Relaxed structures: K2Na3Cl5

In K2Na3Cl5, every Cl atom was replaced by F, Br or I. Each began in the structure of K2Na3Cl5, and the atoms and the lattice relaxed within its symmetry.

K2Na3F5 (I4/mmm), relaxed in r2SCAN:
{"group": "I4/mmm", "cell": {"a": 3.534, "c": 24.298}, "sites": [["F", "2b", 0, 0, 0.5], ["F", "4e", 0, 0, 0.0913], ["F", "4e", 0, 0, 0.3105], ["K", "4e", 0, 0, 0.196], ["Na", "2a", 0, 0, 0], ["Na", "4e", 0, 0, 0.4076]]}

K2Na3I5 (I4/mmm), relaxed in r2SCAN:
{"group": "I4/mmm", "cell": {"a": 4.8, "c": 33.332}, "sites": [["I", "2b", 0, 0, 0.5], ["I", "4e", 0, 0, 0.0944], ["I", "4e", 0, 0, 0.3057], ["K", "4e", 0, 0, 0.1983], ["Na", "2a", 0, 0, 0], ["Na", "4e", 0, 0, 0.4047]]}

K2Na3Br5 (I4/mmm), held on the lattice of K2Na3Cl5, relaxed in PBEsol:
{"group": "I4/mmm", "cell": {"a": 4.203, "c": 29.114}, "sites": [["Br", "2b", 0, 0, 0.5], ["Br", "4e", 0, 0, 0.0951], ["Br", "4e", 0, 0, 0.3068], ["K", "4e", 0, 0, 0.1997], ["Na", "2a", 0, 0, 0], ["Na", "4e", 0, 0, 0.4044]]}

K2Na3Br5 (I4/mmm), held on the lattice of K2Na3Cl5, relaxed in r2SCAN:
{"group": "I4/mmm", "cell": {"a": 4.226, "c": 29.221}, "sites": [["Br", "2b", 0, 0, 0.5], ["Br", "4e", 0, 0, 0.0949], ["Br", "4e", 0, 0, 0.3072], ["K", "4e", 0, 0, 0.1998], ["Na", "2a", 0, 0, 0], ["Na", "4e", 0, 0, 0.4046]]}
